Relaxed structures: In2S3

Biaxial strain was applied to In2S3 in the (0001) plane. Positive strain is tensile. The atoms and the rest of the lattice relaxed, so that the only stress is the imposed one.

In2S3 (P-3m1), -2% biaxial strain in the (0001) plane, relaxed in PBE+D3(BJ) (VASP):
{"group": "P-3m1", "cell": {"a": 3.732, "c": 9.098}, "sites": [["In", "2d", "1/3", "2/3", 0.8028], ["S", "1a", 0, 0, 0], ["S", "2d", "1/3", "2/3", 0.3372]]}

In2S3 (P-3m1), -1% biaxial strain in the (0001) plane, relaxed in PBE+D3(BJ) (VASP):
{"group": "P-3m1", "cell": {"a": 3.77, "c": 9.026}, "sites": [["In", "2d", "1/3", "2/3", 0.8021], ["S", "1a", 0, 0, 0], ["S", "2d", "1/3", "2/3", 0.3367]]}

In2S3 (P-3m1), +1% biaxial strain in the (0001) plane, relaxed in PBE+D3(BJ) (VASP):
{"group": "P-3m1", "cell": {"a": 3.846, "c": 8.881}, "sites": [["In", "2d", "1/3", "2/3", 0.8005], ["S", "1a", 0, 0, 0], ["S", "2d", "1/3", "2/3", 0.3358]]}

In2S3 (P-3m1), +2% biaxial strain in the (0001) plane, relaxed in PBE+D3(BJ) (VASP):
{"group": "P-3m1", "cell": {"a": 3.884, "c": 8.804}, "sites": [["In", "2d", "1/3", "2/3", 0.2005], ["S", "1a", 0, 0, 0], ["S", "2d", "1/3", "2/3", 0.6645]]}

In2S3 (P-3m1), +2% biaxial strain in the (0001) plane, other dimensions held, relaxed in PBE+D3(BJ) (VASP):
{"group": "P-3m1", "cell": {"a": 3.884, "c": 8.955}, "sites": [["In", "2d", "1/3", "2/3", 0.1979], ["S", "1a", 0, 0, 0], ["S", "2d", "1/3", "2/3", 0.6687]]}
